Orthorhombic Ga5Al3P8 from first principles

This crystal was modelled from Ga5Al3Sb8 (Amm2; itself made from GaSb by substitution) by replacing Sb by P.

We optimised the atoms and lattice with plane-wave r2SCAN in VASP, keeping the symmetry. We then ran the hybrid HSE06 (VASP) on the result. For comparison we relaxed it with PBEsol (VASP) and the machine-learned potential PET-OMAD-S.

Computing times, on virtual CPUs of a shared Intel Xeon server
Method | k-points | One run
r2SCAN (VASP) | 8×3×3 | 3.7 min on 4 CPUs
PBEsol (VASP) | 8×3×3 | 3.7 min on 2 CPUs
TPSS (VASP) | 8×3×3 | 17 min on 2 CPUs
DD-PBE0 (VASP) | 4×2×2 | 3.9 min on 16 CPUs
HSE06 (VASP) | 4×2×2 | 7.6 min on 16 CPUs
PET-OMAD-S | n/a | under 1 s on 1 CPU
One run is the wall time to compute the 16-atom cell from scratch, at fixed geometry with those k-points, plus any analysis of its bands, orbitals and charges, which differs between methods. One run of DD-PBE0 (VASP) leaves out the run for its permittivity.

The formation energy's elemental references include orthorhombic P.

Property | r2SCAN | HSE06 | PBEsol | PET-OMAD-S
Band gap (eV) | 1.89 | 2.27 | 1.45 | n/a
Formation energy (eV/atom) | −0.604 | n/a | −0.467 | −0.463
Volume per atom (Å³) | 20.35 | n/a | 20.24 | 20.24
Bulk modulus (GPa) | n/a | n/a | n/a | 80
Harmonic-mean hole mass (m_e) | 0.28 | n/a | 0.26 | n/a

In r2SCAN the gap is nearly direct; the valence edge is mainly P p; the conduction edge is mainly Ga p and P s.

At 0 K, PET-OMAD-S finds no imaginary vibration in a supercell of 64 atoms.

Orthorhombic, Amm2 (No. 38), with a = 3.862 Å, b = 15.443 Å, c = 10.917 Å
Al 4d (0, 0.1251, 0.3749), 2b (1/2, 0, 0.6258)
Ga 4d (0, 0.3748, 0.3752), 2b (1/2, 0, 0.1242), 4e (1/2, 0.2501, 0.1250)
P 4e (1/2, 0.3748, 0.5000), 2a (0, 0, 0.2496), 4e (1/2, 0.1248, 0.4999), 4d (0, 0.2500, 0.2500), 2a (0, 0, 0.7506)

Al has 4 P at 2.36 to 2.37 Å; Ga has 4 P at 2.36 to 2.37 Å.